Relaxed structures: Al5P2As3

One point defect at a time was put into Al5P2As3: P vacancy (site 2 of 2); As vacancy (site 3 of 3); Li interstitial. The perfect cell has 40 atoms. Its lattice was held, and the atoms relaxed.

A neutral P vacancy (site 2 of 2) in Al5P2As3 (R3m), 40-atom cell, spin-polarized, relaxed in PBEsol:
{"group": "R3m", "cell": {"a": 7.908, "c": 48.424}, "sites": [["Al", "3a", 0, 0, 0.1509], ["Al", "3a", 0, 0, 0.3516], ["Al", "3a", 0, 0, 0.5467], ["Al", "3a", 0, 0, 0.7381], ["Al", "3a", 0, 0, 0.9528], ["Al", "9b", 0.0023, 0.5011, 0.5488], ["Al", "9b", 0.004, 0.502, 0.3542], ["Al", "9b", 0.1676, 0.3352, 0.2836], ["Al", "9b", 0.1685, 0.3369, 0.0833], ["Al", "9b", 0.1695, 0.3391, 0.4826], ["As", "3a", 0, 0, 0.1002], ["As", "3a", 0, 0, 0.3007], ["As", "3a", 0, 0, 0.9013], ["As", "9b", 0.0055, 0.5027, 0.303], ["As", "9b", 0.168, 0.336, 0.2326], ["As", "9b", 0.1746, 0.3492, 0.4313], ["P", "3a", 0, 0, 0.497], ["P", "9b", 0.0013, 0.5007, 0.4996], ["P", "9b", 0.1677, 0.3354, 0.0344]]}

A neutral As vacancy (site 3 of 3) in Al5P2As3 (R3m), 40-atom cell, spin-polarized, relaxed in PBEsol:
{"group": "R3m", "cell": {"a": 7.908, "c": 48.424}, "sites": [["Al", "3a", 0, 0, 0.1541], ["Al", "3a", 0, 0, 0.3516], ["Al", "3a", 0, 0, 0.5486], ["Al", "3a", 0, 0, 0.7475], ["Al", "3a", 0, 0, 0.9391], ["Al", "9b", 0.0026, 0.5013, 0.7496], ["Al", "9b", 0.0168, 0.5084, 0.5514], ["Al", "9b", 0.1676, 0.3353, 0.4844], ["Al", "9b", 0.1683, 0.3366, 0.2838], ["Al", "9b", 0.1697, 0.3394, 0.6832], ["As", "3a", 0, 0, 0.1023], ["As", "3a", 0, 0, 0.3009], ["As", "9b", 0.1671, 0.3341, 0.2333], ["As", "9b", 0.168, 0.336, 0.4334], ["As", "9b", 0.1744, 0.3487, 0.6318], ["P", "3a", 0, 0, 0.4994], ["P", "3a", 0, 0, 0.6976], ["P", "9b", 0.0015, 0.5007, 0.7003], ["P", "9b", 0.0061, 0.5031, 0.5018]]}

A neutral Li interstitial in Al5P2As3 (R3m), 40-atom cell, relaxed in PBEsol:
{"group": "R3m", "cell": {"a": 7.908, "c": 48.424}, "sites": [["Al", "3a", 0, 0, 0.0505], ["Al", "3a", 0, 0, 0.2491], ["Al", "3a", 0, 0, 0.4513], ["Al", "3a", 0, 0, 0.6523], ["Al", "3a", 0, 0, 0.8526], ["Al", "9b", 0.0003, 0.5001, 0.0499], ["Al", "9b", 0.0054, 0.5027, 0.2496], ["Al", "9b", 0.1668, 0.3335, 0.7846], ["Al", "9b", 0.1672, 0.3344, 0.1858], ["Al", "9b", 0.1699, 0.3399, 0.9863], ["As", "3a", 0, 0, 0.4006], ["As", "3a", 0, 0, 0.6017], ["As", "3a", 0, 0, 0.802], ["As", "9b", 0.0006, 0.5003, 0.4006], ["As", "9b", 0.1667, 0.3333, 0.1353], ["As", "9b", 0.1687, 0.3373, 0.9346], ["Li", "3a", 0, 0, 0.9516], ["P", "3a", 0, 0, 0.0011], ["P", "3a", 0, 0, 0.2007], ["P", "9b", 0.1667, 0.3334, 0.5344], ["P", "9b", 0.1675, 0.335, 0.3343]]}
